Relaxed structures: CuBSSe

In CuBSSe, a fraction x of the Cu atoms was replaced by Ag. Every composition used one cell of 8 atoms with 2 of these sites, and the atoms and the lattice relaxed.

CuAgB2S2Se2 (C2), relaxed in PBEsol:
{"group": "C2", "cell": {"a": 7.457, "b": 9.188, "c": 5.134, "beta": 132.97}, "sites": [["Ag", "2b", 0, 0.8512, 0.5], ["B", "2a", 0, 0.132, 0], ["B", "2b", 0, 0.3686, 0.5], ["Cu", "2a", 0, 0.6463, 0], ["S", "4c", 0.174, 0.2447, 0.9119], ["Se", "4c", 0.2401, 0.5063, 0.5427]]}

CuAgB2S2Se2 (C2), relaxed in r2SCAN+D4:
{"group": "C2", "cell": {"a": 7.544, "b": 9.114, "c": 5.204, "beta": 133.09}, "sites": [["Ag", "2b", 0, 0.8524, 0.5], ["B", "2a", 0, 0.1327, 0], ["B", "2b", 0, 0.3683, 0.5], ["Cu", "2a", 0, 0.644, 0], ["S", "4c", 0.1717, 0.2449, 0.9098], ["Se", "4c", 0.24, 0.5064, 0.5462]]}

AgBSSe (I212121), relaxed in PBEsol:
{"group": "I2_12_12_1", "cell": {"a": 5.331, "b": 5.752, "c": 8.882}, "sites": [["Ag", "4c", 0, 0.25, 0.5968], ["B", "4c", 0, 0.25, 0.1183], ["S", "4b", 0.25, 0.4069, 0], ["Se", "4a", 0.1829, 0, 0.25]]}

AgBSSe (I212121), relaxed in r2SCAN+D4:
{"group": "I2_12_12_1", "cell": {"a": 5.432, "b": 5.835, "c": 8.738}, "sites": [["Ag", "4c", 0, 0.25, 0.5986], ["B", "4c", 0, 0.25, 0.1175], ["S", "4b", 0.25, 0.4038, 0], ["Se", "4a", 0.1779, 0, 0.25]]}
